Relaxed structures: SnGe5S3Se3

In a sheet of SnGe5S3Se3, every S atom was replaced by O or Te. Each began in the structure of SnGe5S3Se3, and the atoms and the in-plane lattice relaxed within its symmetry.

A sheet of SnGe5O3Se3, relaxed in PBEsol (GPAW):
12
Lattice="3.5252 4.5536 0 -7.1257 4.627 0 0 0 15.563" pbc="T T F"
Ge -6.819 4.526 6.309
Sn -0.214 4.045 6.484
Ge -3.785 4.85 6.782
O 2.382 3.616 7.049
O -2.356 3.643 7.144
O -5.34 3.675 7.278
Se 0.073 1.897 8.166
Se -0.08 5.536 8.783
Ge 2.083 3.331 8.893
Ge -2.111 3.067 8.961
Ge -1.751 7.456 9.074
Se -3.665 5.811 9.155

A sheet of SnGe5Te3Se3, relaxed in PBEsol (GPAW):
12
Lattice="4.1025 4.2929 0 -8.1988 4.2873 0 0 0 15.8987" pbc="T T F"
Te -2.086 3.037 6.542
Te 2.128 2.973 6.532
Te -2.095 7.402 6.594
Sn 0.015 5.052 6.763
Ge -0.017 0.751 6.885
Ge -4.101 5.018 6.918
Ge -2.034 2.724 9.244
Ge 2.056 2.675 9.23
Ge -2.039 6.965 9.285
Se -0.01 0.977 9.363
Se -4.095 5.237 9.402
Se 0 5.273 9.424

A sheet of SnGe5Te3Se3, relaxed in r2SCAN (VASP):
12
Lattice="4.0248 4.7576 0 -8.0471 4.7547 0 0 0 15.8987" pbc="T T F"
Sn 0.016 5.535 6.6
Te -2.066 3.475 6.694
Te 2.091 3.458 6.653
Te -2.032 8.329 6.737
Ge -0.012 0.698 6.805
Ge -4.026 5.433 6.82
Se -0.009 1.175 9.26
Ge 2.019 2.849 9.32
Se -4.014 5.911 9.281
Se -0.008 5.952 9.269
Ge -2.008 2.879 9.355
Ge -2.012 7.611 9.389
